Relaxed structures: InCrS3

In a sheet of InCrS3, one S atom in 12 (next to 1 Cr and 2 In) was replaced by P, Cl or Sb. All runs used one cell of 20 atoms, in which the atoms and the in-plane lattice relaxed.

A sheet of InCrS3, spin-polarized, relaxed in r2SCAN:
20
Lattice="6.1701 3.7435 0 -6.1701 3.7435 0 0 0 19.6885" pbc="T T F"
S -1.854 1.872 6.537
S -1.854 5.615 6.537
S -5.474 3.744 7.248
S 0.696 3.744 7.248
In -3.084 3.744 7.526
In 3.086 3.744 7.526
Cr -0.298 1.872 8.427
Cr -0.298 5.615 8.427
S -1.548 3.744 9.562
S 4.622 3.744 9.562
S 1.537 1.872 10.126
S 1.537 5.615 10.126
Cr -3.383 3.744 11.261
Cr 2.787 3.744 11.261
In 0.001 1.872 12.162
In 0.001 5.615 12.162
S -2.389 1.872 12.441
S -2.389 5.615 12.441
S -4.939 3.744 13.151
S 1.231 3.744 13.151

A sheet of InCrS3, spin-polarized, relaxed in PBEsol:
20
Lattice="6.2688 3.6261 0 -6.2688 3.6261 0 0 0 19.6885" pbc="T T F"
S -1.962 1.813 6.892
S -1.962 5.439 6.892
S -5.662 3.626 7.238
S 0.607 3.626 7.238
In -3.3 3.626 7.884
In 2.968 3.626 7.884
Cr -0.244 1.813 8.509
Cr -0.244 5.439 8.509
S -1.285 3.626 9.821
S 4.984 3.626 9.821
S 1.85 1.813 9.867
S 1.85 5.439 9.867
Cr -3.378 3.626 11.18
Cr 2.891 3.626 11.18
In -0.166 1.813 11.805
In -0.166 5.439 11.805
S -2.527 1.813 12.451
S -2.527 5.439 12.451
S -5.096 3.626 12.796
S 1.172 3.626 12.796

P substituting for S (next to 1 Cr and 2 In) in a sheet of InCrS3, 1 in 12, spin-polarized, relaxed in r2SCAN (doubtful: the cells may differ in a second way, such as a distortion that only some of them made, so their differences needn't come from the stated change):
20
Lattice="6.3699 3.6474 0 -6.3699 3.6474 0 0 0 19.6885" pbc="T T F"
S -2.065 1.824 6.886
P -2.031 5.471 6.879
S -5.796 3.644 7.134
S 0.574 3.651 7.134
In -3.45 3.633 7.865
In 2.92 3.662 7.865
Cr -0.276 1.824 8.447
Cr -0.317 5.471 8.439
S -1.271 3.64 9.838
S 5.099 3.655 9.838
S 1.908 1.824 9.86
S 1.94 5.471 9.868
Cr -3.375 3.643 11.243
Cr 2.995 3.652 11.243
In -0.138 1.824 11.839
In -0.14 5.471 11.804
S -2.487 1.824 12.541
S -2.487 5.471 12.526
S -5.184 3.64 12.818
S 1.186 3.655 12.818

P substituting for S (next to 1 Cr and 2 In) in a sheet of InCrS3, 1 in 12, spin-polarized, relaxed in PBEsol:
20
Lattice="6.2808 3.6016 0 -6.2808 3.6016 0 0 0 19.6885" pbc="T T F"
P -1.834 5.402 6.811
S -1.957 1.801 6.922
S -5.726 3.596 7.237
S 0.555 3.608 7.237
In -3.332 3.645 7.854
In 2.949 3.558 7.854
Cr -0.266 1.801 8.514
Cr -0.32 5.402 8.541
S 1.849 1.801 9.862
S -1.279 3.587 9.857
S 5.002 3.616 9.857
S 1.87 5.402 9.853
Cr -3.375 3.599 11.169
Cr 2.906 3.604 11.169
In -0.168 1.801 11.836
In -0.152 5.402 11.799
S -2.519 5.402 12.449
S -2.536 1.801 12.463
S -5.085 3.599 12.802
S 1.196 3.604 12.802

Cl substituting for S (next to 1 Cr and 2 In) in a sheet of InCrS3, 1 in 12, spin-polarized, relaxed in r2SCAN:
20
Lattice="6.2156 3.7283 0 -6.2156 3.7283 0 0 0 19.6885" pbc="T T F"
Cl -2.446 5.592 6.143
S -1.924 1.864 6.507
S -5.598 3.709 7.213
S 0.617 3.747 7.213
In -3.231 3.651 7.568
In 2.984 3.806 7.568
Cr -0.33 1.864 8.411
Cr -0.248 5.592 8.567
S 4.583 3.701 9.476
S -1.633 3.756 9.476
S 1.542 1.864 10.123
S 1.685 5.592 10.197
Cr -3.304 3.715 11.306
Cr 2.912 3.741 11.306
In 0.143 1.864 12.238
In 0.131 5.592 12.243
S -2.256 1.864 12.446
S -2.263 5.592 12.439
S -4.837 3.727 13.222
S 1.379 3.73 13.222

Cl substituting for S (next to 1 Cr and 2 In) in a sheet of InCrS3, 1 in 12, spin-polarized, relaxed in PBEsol:
20
Lattice="6.1647 3.6772 0 -6.1647 3.6772 0 0 0 19.6885" pbc="T T F"
Cl -2.463 5.516 6.187
S -1.874 1.839 6.6
S -5.603 3.64 7.288
S 0.561 3.715 7.288
In -3.225 3.601 7.649
In 2.939 3.753 7.649
Cr -0.322 1.839 8.479
Cr -0.227 5.516 8.653
S 4.588 3.644 9.53
S -1.577 3.711 9.53
S 1.592 1.839 10.058
S 1.725 5.516 10.117
Cr -3.266 3.673 11.261
Cr 2.899 3.682 11.261
In 0.124 1.839 12.139
In 0.102 5.516 12.131
S -2.275 1.839 12.393
S -2.289 5.516 12.412
S -4.784 3.669 13.13
S 1.381 3.685 13.13

Sb substituting for S (next to 1 Cr and 2 In) in a sheet of InCrS3, 1 in 12, spin-polarized, relaxed in r2SCAN (doubtful: the cells may differ in a second way, such as a distortion that only some of them made, so their differences needn't come from the stated change):
20
Lattice="6.3144 3.6703 0 -6.3144 3.6703 0 0 0 19.6885" pbc="T T F"
Sb -1.804 5.505 6.256
S -2.084 1.835 6.857
S -5.733 3.637 7.177
S 0.582 3.703 7.177
In 2.978 3.589 7.865
In -3.336 3.751 7.865
Cr -0.328 1.835 8.441
Cr -0.235 5.505 8.545
S -1.343 3.66 9.797
S 4.972 3.681 9.797
S 1.806 1.835 9.918
S 1.869 5.505 9.962
Cr -3.384 3.661 11.285
Cr 2.931 3.68 11.285
In -0.131 1.835 11.87
In -0.109 5.505 11.891
S -2.464 5.505 12.533
S -2.477 1.835 12.56
S -5.155 3.679 12.903
S 1.159 3.661 12.903

Sb substituting for S (next to 1 Cr and 2 In) in a sheet of InCrS3, 1 in 12, spin-polarized, relaxed in PBEsol:
20
Lattice="6.3369 3.5889 0 -6.3369 3.5889 0 0 0 19.6885" pbc="T T F"
Sb -1.627 5.383 6.395
S -1.971 1.794 6.907
S -5.794 3.535 7.269
S 0.543 3.642 7.269
In 2.984 3.521 7.9
In -3.353 3.657 7.9
Cr -0.314 1.794 8.507
Cr -0.214 5.383 8.705
S -1.328 3.568 9.841
S 5.009 3.61 9.841
S 1.828 1.794 9.87
S 1.917 5.383 9.865
Cr -3.422 3.586 11.197
Cr 2.915 3.592 11.197
In -0.209 1.794 11.826
In -0.188 5.383 11.846
S -2.578 1.794 12.49
S -2.558 5.383 12.47
S -5.153 3.595 12.796
S 1.184 3.582 12.796
